Relaxed structures: YAlInN3

Films of YAlInN3 with (11-20) faces were cut to different thicknesses. Each has the bulk's composition, and bare surfaces. The in-plane lattice was held at the bulk's, and all atoms relaxed.

The (11-20) surface of YAlInN3 (P3m1), 4.8 Å film, relaxed in PBEsol:
18
Lattice="7.783 0 0 0 5.5986 0 0 0 16.2325" pbc="T T F"
Y 4.818 1.28 6.388
In 0.217 2.624 6.408
N 6.761 4.314 6.425
N 3.659 3.064 6.592
N 1.562 0.875 6.699
Al 2.551 4.658 6.854
N 3.718 0.113 8.116
N 6.191 1.607 8.116
Al 2.536 1.963 8.116
N 1.48 3.651 8.116
Y 5.304 3.93 8.116
In 0.007 5.496 8.116
Al 2.551 4.658 9.378
N 1.562 0.875 9.534
N 3.659 3.064 9.64
Y 4.818 1.28 9.845
In 0.217 2.624 9.825
N 6.761 4.314 9.807

The (11-20) surface of YAlInN3 (P3m1), 6.5 Å film, relaxed in PBEsol:
24
Lattice="7.783 0 0 0 5.5986 0 0 0 17.8487" pbc="T T F"
Y 5.145 1.02 6.287
In 7.714 3.066 6.494
N 6.494 4.795 6.499
N 1.585 0.488 6.559
N 3.714 2.962 6.568
Al 2.579 4.521 7.04
Al 2.576 1.771 7.464
N 3.863 0.172 7.873
N 6.43 1.905 7.914
In 0.047 0.181 8.005
N 1.426 3.286 8.011
Y 5.123 3.828 8.081
N 1.426 0.487 9.837
Y 5.123 1.028 9.768
In 0.047 2.981 9.844
N 6.43 4.704 9.935
N 3.863 2.971 9.976
Al 2.576 4.57 10.384
Al 2.579 1.721 10.809
N 3.714 0.163 11.281
N 6.494 1.995 11.35
N 1.585 3.287 11.29
In 7.714 0.266 11.355
Y 5.145 3.82 11.562

The (11-20) surface of YAlInN3 (P3m1), 8.1 Å film, relaxed in PBEsol:
30
Lattice="7.783 0 0 0 5.5986 0 0 0 19.4649" pbc="T T F"
Y 4.337 1.256 6.267
In 0.29 2.618 6.436
N 3.662 3.25 6.403
N 6.984 4.398 6.355
N 1.806 0.936 6.757
Al 2.546 4.621 7.057
N 6.22 1.653 7.676
Y 5.367 3.828 7.791
In 0.022 0.023 7.94
N 1.526 3.635 8.266
N 3.688 5.577 8.259
Al 2.471 1.83 8.399
Y 5.193 0.964 9.732
N 1.194 1.069 9.732
N 3.718 2.709 9.732
In 0.039 2.933 9.732
Al 2.79 4.423 9.732
N 6.513 4.632 9.732
Al 2.471 1.83 11.066
N 1.526 3.635 11.199
N 3.688 5.577 11.206
In 0.022 0.023 11.525
Y 5.367 3.828 11.673
N 6.22 1.653 11.789
Al 2.546 4.621 12.408
N 1.806 0.936 12.708
In 0.29 2.618 13.029
N 3.662 3.25 13.062
N 6.984 4.398 13.11
Y 4.337 1.256 13.198

The (11-20) surface of YAlInN3 (P3m1), 9.7 Å film, relaxed in PBEsol:
36
Lattice="7.783 0 0 0 5.5986 0 0 0 21.0811" pbc="T T F"
Y 5.478 0.877 6.19
N 6.733 4.667 6.345
N 3.601 3.285 6.41
In 0.247 2.851 6.496
N 1.54 0.978 6.751
Al 2.617 4.85 6.901
Al 2.785 2.119 7.647
N 3.987 0.316 7.654
Y 5.199 3.773 7.845
N 6.51 1.85 7.945
In 0.094 0.024 8.096
N 1.47 3.72 8.068
N 3.672 2.833 9.527
Y 4.855 0.891 9.687
In 7.516 2.76 9.729
N 6.3 4.634 9.741
Al 2.206 4.11 9.847
N 1.345 0.249 9.955
N 1.345 3.049 11.126
Al 2.206 1.311 11.234
N 6.3 1.835 11.34
Y 4.855 3.691 11.394
In 7.516 5.56 11.352
N 3.672 0.034 11.555
N 1.47 0.921 13.013
In 0.094 2.823 12.985
N 6.51 4.65 13.136
Y 5.199 0.973 13.237
N 3.987 3.115 13.427
Al 2.785 4.918 13.434
Al 2.617 2.051 14.18
N 1.54 3.778 14.33
In 0.247 0.051 14.585
N 3.601 0.485 14.671
N 6.733 1.868 14.736
Y 5.478 3.677 14.891
